Relaxed structures: MgCdZn2O4

In MgCdZn2O4, every Cd atom was replaced by Cu, Ge, Sn or Hg. Each began in the structure of MgCdZn2O4, and the atoms and the lattice relaxed within its symmetry.

MgGeZn2O4 (Cm), held on the lattice of MgCdZn2O4, relaxed in PBEsol (VASP):
{"group": "Cm", "cell": {"a": 12.207, "b": 3.319, "c": 5.768, "beta": 118.05}, "sites": [["Ge", "2a", 0.494, 0.5, 0.6754], ["Mg", "2a", 0.2453, 0, 0.5908], ["O", "2a", 0.0528, 0, 0.4309], ["O", "2a", 0.0845, 0.5, 0.8598], ["O", "2a", 0.2253, 0.5, 0.3855], ["O", "2a", 0.3359, 0, 0.9954], ["Zn", "2a", 0.0289, 0.5, 0.2001], ["Zn", "2a", 0.2725, 0.5, 0.1016]]}
